Relaxed structures: InGaAlP3

One point defect at a time was put into InGaAlP3: Al vacancy; P-on-Al antisite. The perfect cell has 36 atoms. Its lattice was held, and the atoms relaxed.

InGaAlP3 (Cc), relaxed in r2SCAN:
{"group": "Cc", "cell": {"a": 6.865, "b": 11.904, "c": 6.861, "beta": 109.45}, "sites": [["Al", "4a", 0.2497, 0.4168, 0.9999], ["Ga", "4a", 0.2505, 0.2539, 0.4999], ["In", "4a", 0.2496, 0.086, 0.9993], ["P", "4a", 0.3564, 0.4182, 0.3673], ["P", "4a", 0.3824, 0.2603, 0.8688], ["P", "4a", 0.3864, 0.0934, 0.3897]]}

InGaAlP3 (Cc), relaxed in r2SCAN+D4:
{"group": "Cc", "cell": {"a": 6.842, "b": 11.863, "c": 6.838, "beta": 109.46}, "sites": [["Al", "4a", 0.2498, 0.4167, 0.9999], ["Ga", "4a", 0.2504, 0.2539, 0.5], ["In", "4a", 0.2496, 0.0859, 0.9992], ["P", "4a", 0.3563, 0.4182, 0.3673], ["P", "4a", 0.3825, 0.2603, 0.8688], ["P", "4a", 0.3864, 0.0935, 0.3897]]}

A neutral Al vacancy in InGaAlP3 (Cc), 36-atom cell, spin-polarized, relaxed in r2SCAN:
35
Lattice="-1.146 -5.9518 -6.4698 -1.146 5.9518 -6.4698 9.1509 0 -6.4668" pbc="T T T"
P 5.142 -0.935 -17
P 4.02 -2.884 -13.815
P 3.809 0.957 -13.831
P 7.36 3.16 -13.707
P 7.355 -1.153 -13.618
Ga 6.233 -3.076 -12.896
Al 2.864 -1.024 -12.862
In 6.205 1.019 -12.935
Ga 2.856 2.934 -12.93
P 2.873 -4.849 -10.584
P 2.992 2.88 -10.575
P 6.492 -3.188 -10.521
P 2.788 -0.913 -10.532
P 6.352 1.078 -10.409
Al 5.124 -4.973 -9.751
Ga 1.788 -2.893 -9.798
In 5.171 -1.111 -9.769
In -1.555 -0.898 -9.658
P 0.129 1.145 -9.72
Ga 5.214 3.029 -9.727
In 1.755 4.917 -9.744
Ga -1.545 2.929 -9.578
P 1.16 1.012 -7.609
P 1.773 -2.803 -7.328
P 8.471 0.971 -7.31
P 5.121 -1.078 -7.222
P 1.757 4.782 -7.166
In 0.637 -4.943 -6.689
In 3.765 1.028 -6.733
Al 0.432 -0.998 -6.476
Al 7.343 -0.928 -6.423
Ga 0.416 2.952 -6.436
P 0.486 -0.995 -4.087
P 0.655 2.873 -4.07
Al -0.555 0.986 -3.253

A neutral Al vacancy in InGaAlP3 (Cc), 36-atom cell, spin-polarized, relaxed in PBEsol (doubtful):
35
Lattice="-1.1387 -5.9327 -6.4508 -1.1387 5.9327 -6.4508 9.1282 0 -6.4541" pbc="T T T"
P 5.142 -0.932 -16.956
P 4.011 -2.864 -13.779
P 3.8 0.973 -13.793
P 7.352 3.136 -13.692
P 7.338 -1.141 -13.596
Ga 6.213 -3.059 -12.868
In 6.188 1.016 -12.903
Al 2.86 -1.002 -12.821
Ga 2.856 2.929 -12.823
P 2.87 -4.819 -10.567
P 6.49 -3.163 -10.501
P 2.763 -0.861 -10.477
P 2.913 2.725 -10.473
P 6.324 1.085 -10.383
Ga 1.78 -2.876 -9.753
Al 5.116 -4.946 -9.731
In 5.163 -1.098 -9.73
P 0.223 1.117 -9.706
Ga 5.153 3.035 -9.719
In 1.8 4.874 -9.744
In -1.537 -0.873 -9.643
Ga -1.499 2.9 -9.576
P 1.182 1.005 -7.58
P 1.784 -2.794 -7.301
P 8.44 0.972 -7.304
P 5.097 -1.076 -7.194
P 1.759 4.765 -7.163
In 0.629 -4.931 -6.711
In 3.753 1.034 -6.721
Al 0.437 -0.997 -6.456
Al 7.322 -0.927 -6.415
Ga 0.424 2.943 -6.422
P 0.511 -0.992 -4.073
P 0.654 2.873 -4.059
Al -0.556 0.981 -3.253

A neutral Al vacancy in InGaAlP3 (Cc), 36-atom cell, spin-polarized, relaxed in r2SCAN+D4:
35
Lattice="-1.1418 -5.9317 -6.4475 -1.1418 5.9317 -6.4475 9.1205 0 -6.4451" pbc="T T T"
P 4.03 -2.885 -13.768
P 3.806 0.943 -13.773
P 7.421 -4.966 -13.669
P 7.339 3.153 -13.678
P 7.339 -1.163 -13.573
Ga 6.239 -3.098 -12.858
In 6.205 1.013 -12.892
Ga 2.852 2.933 -12.919
Al 2.861 -1.043 -12.814
In -0.392 1.019 -12.73
P 2.851 -4.831 -10.554
P 3.009 2.932 -10.563
P 6.422 -3.166 -10.491
P 2.743 -0.88 -10.491
P 6.23 4.99 -10.506
P 6.366 1.069 -10.36
Ga 1.774 -2.883 -9.753
In 5.123 -1.083 -9.75
P -0.086 1.122 -9.809
Al 5.09 -4.962 -9.708
Ga 5.211 2.999 -9.689
In 1.72 4.929 -9.671
In -1.619 -0.975 -9.633
Ga -1.617 2.966 -9.574
P 1.173 1.013 -7.705
P 1.768 -2.818 -7.299
P 5.126 -1.066 -7.208
P 1.757 4.787 -7.123
In 3.763 1.021 -6.722
Al 0.459 -0.985 -6.508
Ga 0.436 2.931 -6.47
Al 7.347 -0.901 -6.416
P 0.481 -0.984 -4.105
P 0.658 2.839 -4.089
Al -0.511 0.975 -3.193

A neutral P-on-Al antisite in InGaAlP3 (Cc), 36-atom cell, relaxed in r2SCAN:
36
Lattice="-1.146 -5.9518 -6.4698 -1.146 5.9518 -6.4698 9.1509 0 -6.4668" pbc="T T T"
P 4.047 -2.898 -13.826
P 3.877 0.974 -13.822
P 7.464 3.099 -13.752
P 7.44 -1.112 -13.613
Al 2.853 -1.023 -13.029
Ga 6.273 -3.043 -12.942
In 6.26 1.023 -12.933
P 2.776 -1.025 -10.69
P 2.91 2.87 -10.663
P 6.403 -3.132 -10.552
P 6.199 4.977 -10.564
P 2.904 -4.836 -10.414
P -0.356 1.113 -10.395
P 6.346 1.099 -10.421
Al 5.15 -4.967 -9.719
Ga 1.708 -2.914 -9.72
In -1.686 -0.988 -9.657
In 5.159 -1.04 -9.743
P 1.846 0.983 -9.717
Al 8.581 0.993 -9.673
Ga -1.653 3.008 -9.656
Ga 5.151 2.996 -9.733
In 1.705 4.924 -9.72
P 1.762 -2.808 -7.336
P 8.5 0.971 -7.295
P 5.168 -1.066 -7.216
P 1.739 4.813 -7.195
P 1.469 0.997 -7.149
Ga 3.997 -2.992 -6.558
In 0.634 -4.92 -6.481
Al 7.409 -0.975 -6.474
In 3.904 1.03 -6.473
Al 0.519 -0.987 -6.409
Ga 0.513 2.956 -6.383
P 0.45 -0.986 -4.051
P 0.616 2.885 -4.021

A neutral P-on-Al antisite in InGaAlP3 (Cc), 36-atom cell, relaxed in PBEsol:
36
Lattice="-1.1387 -5.9327 -6.4508 -1.1387 5.9327 -6.4508 9.1282 0 -6.4541" pbc="T T T"
P 4.055 -2.894 -13.796
P 3.87 0.972 -13.778
P 7.444 3.095 -13.727
P 7.423 -1.103 -13.587
Al 2.862 -1.03 -12.986
Ga 6.267 -3.033 -12.909
In -0.494 1.038 -12.888
In 6.248 1.023 -12.904
P 2.787 -1.051 -10.657
P 2.897 2.855 -10.591
P 6.394 -3.123 -10.53
P 6.187 4.955 -10.536
P 2.895 -4.834 -10.4
P 6.329 1.082 -10.397
P -0.357 1.115 -10.338
Al 5.14 -4.953 -9.695
Ga 1.719 -2.919 -9.701
In 5.148 -1.053 -9.715
Ga 5.141 2.979 -9.711
In 1.706 4.908 -9.685
In -1.679 -0.986 -9.635
P 1.829 0.963 -9.64
Ga -1.646 3.008 -9.64
P 1.764 -2.801 -7.32
P 8.494 0.972 -7.274
P 5.148 -1.07 -7.191
P 1.471 1.031 -7.204
P 1.739 4.814 -7.169
Ga 3.981 -2.992 -6.51
Al 7.388 -0.963 -6.458
In 3.903 1.031 -6.47
Al 0.529 -0.971 -6.423
Ga 0.504 2.971 -6.371
P 0.462 -0.972 -4.062
P 0.622 2.875 -4.018
Al -0.564 0.991 -3.199

A neutral P-on-Al antisite in InGaAlP3 (Cc), 36-atom cell, relaxed in r2SCAN+D4:
36
Lattice="-1.1418 -5.9317 -6.4475 -1.1418 5.9317 -6.4475 9.1205 0 -6.4451" pbc="T T T"
P 4.03 -2.89 -13.778
P 3.862 0.972 -13.777
P 7.436 3.088 -13.704
P 7.41 -1.111 -13.564
Al 2.841 -1.019 -12.989
Ga 6.248 -3.036 -12.898
In 6.236 1.018 -12.889
P 2.763 -1.013 -10.655
P 2.904 2.859 -10.635
P 6.388 -3.123 -10.516
P 6.181 4.961 -10.528
P 2.895 -4.815 -10.38
P -0.335 1.106 -10.355
P 6.328 1.097 -10.384
Al 5.135 -4.95 -9.688
Ga 1.7 -2.9 -9.685
In 5.145 -1.036 -9.712
P 1.861 0.979 -9.685
Ga 5.134 2.988 -9.701
In 1.703 4.906 -9.69
In -1.675 -0.98 -9.621
Ga -1.639 2.992 -9.618
P 1.754 -2.796 -7.311
P 8.475 0.968 -7.267
P 5.149 -1.057 -7.194
P 1.73 4.792 -7.172
P 1.45 0.99 -7.123
In 0.637 -4.905 -6.456
Ga 3.984 -2.979 -6.542
Al 7.383 -0.97 -6.452
In 3.878 1.027 -6.454
Al 0.512 -0.986 -6.383
Ga 0.506 2.943 -6.358
P 0.448 -0.986 -4.034
P 0.614 2.877 -4.005
Al -0.565 0.989 -3.192
